Cubic Zn3MnO4 from first principles

Zn3MnO4 was derived from Mg3MnO4 (Pm-3m) by replacing Mg by Zn.

PBEsol: plane-wave DFT (VASP), gave the structure
MACE-MPA-0: machine-learned potential, relaxed for itself

Computing times, on virtual CPUs of a shared server
Method | k-points | One run
PBEsol (VASP) | 6×6×6 | 3 min on 4 CPUs
MACE-MPA-0 | n/a | 1.1 s on 1 CPU
One run is the wall time to compute the 16-atom cell from scratch, at fixed geometry with those k-points, plus any analysis of its bands, orbitals and charges, which differs between methods.

PBEsol often misses the gap of magnetic compounds like this one. The formation energy's elemental references include antiferromagnetic fcc Mn. Bulk Zn3MnO4 was computed with one antiparallel order, which can lower its symmetry. At its relaxed geometry under PBEsol, the parallel order ends about 40 meV per magnetic atom higher, and no other order was tried.

The crystal is cubic (Pm-3m). Its 16-atom cell in POSCAR format:
Zn3MnO4
1.0
0 4.3074 4.3074
4.3074 0 4.3074
4.3074 4.3074 0
O Zn Mn
8 6 2
Direct
0.75 0.25 0.25
0.25 0.25 0.25
0.25 0.25 0.75
0.25 0.75 0.25
0.25 0.75 0.75
0.75 0.75 0.75
0.75 0.75 0.25
0.75 0.25 0.75
0.5 0 0
0 0.5 0
0 0 0.5
0 0.5 0.5
0.5 0 0.5
0.5 0.5 0
0 0 0
0.5 0.5 0.5

Property | Method and value
Formation energy (eV/atom) | PBEsol gives −1.341
Volume per atom (Å³) | PBEsol gives 9.99, MACE-MPA-0 gives 10.59
Bulk modulus (GPa) | MACE-MPA-0 gives 167

It has no band gap in PBEsol, and the states at the Fermi level are mainly Mn d and O p.

At 0 K, MACE-MPA-0 finds no imaginary vibration at the zone centre.